Crystal record: Sn4S7O (R3)

Sn4S7O was modelled from SnO2 (Pa-3) by replacing 87.5% of the O by S in an ordered pattern.

How was it computed?
The geometry is from r2SCAN (VASP, 520 eV cutoff) under symmetry constraints. Values from PBEsol (VASP) follow a separate relaxation.

Computing times, on virtual CPUs of a shared Intel Xeon server
Method | k-points | One run
r2SCAN (VASP) | 5×5×5 | 6.9 min on 1 CPU
PBEsol (VASP) | 5×5×5 | 2.9 min on 1 CPU
HSE06 (VASP) | 3×3×3 | 3 min on 16 CPUs
One run is the wall time to compute the 12-atom cell from scratch, at fixed geometry with those k-points, plus any analysis of its bands, orbitals and charges, which differs between methods.

A machine-learned potential finds that this structure, once disturbed, distorts and gains at least 85 meV per atom. The formation energy's elemental references include the S8 molecule. Optical values are for the mean permittivity over polarisations, from direct transitions, broadened by 0.1 eV or more, and lack excitons, local fields and phonons. They have a k-mesh of their own (8×8×8), which can leave them a few per cent off. In tests on known crystals, the index and extinction at 193 nm were typically 0.1 off, and at times 0.6.

What does the calculation predict?
Property | Method and value
Formation energy (eV/atom) | r2SCAN gives −0.341, PBEsol gives −0.327
Volume per atom (Å³) | r2SCAN gives 19.74, PBEsol gives 19.53
Reflectance at 589 nm (%) | r2SCAN gives 37.6, PBEsol gives 42.8
Refractive index at 589 nm | r2SCAN gives 3.49, PBEsol gives 3.63
Extinction coefficient at 193 nm | r2SCAN gives 2.33, PBEsol gives 2.31

It has no band gap in r2SCAN. The machine-learned potential SevenNet-0 has no result, as it relaxes the crystal to another structure.

Where are the atoms?
The crystal is trigonal (R3). Its primitive cell in POSCAR format:
Sn4S7O
1.0
6.1908 -0.153 0.153
-0.153 6.1908 -0.153
0.153 -0.153 6.1908
S O Sn
7 1 4
Direct
0.3355 0.3215 0.3347
0.6383 0.6357 0.64
0.1785 0.6653 0.8355
0.8643 0.36 0.1383
0.8347 0.1645 0.6785
0.14 0.8617 0.3643
0.6478 0.8522 0.1478
0.3351 0.1649 0.8351
0.0419 0.0165 0.0023
0.4835 0.9977 0.5419
0.5023 0.4581 0.9835
0.998 0.502 0.498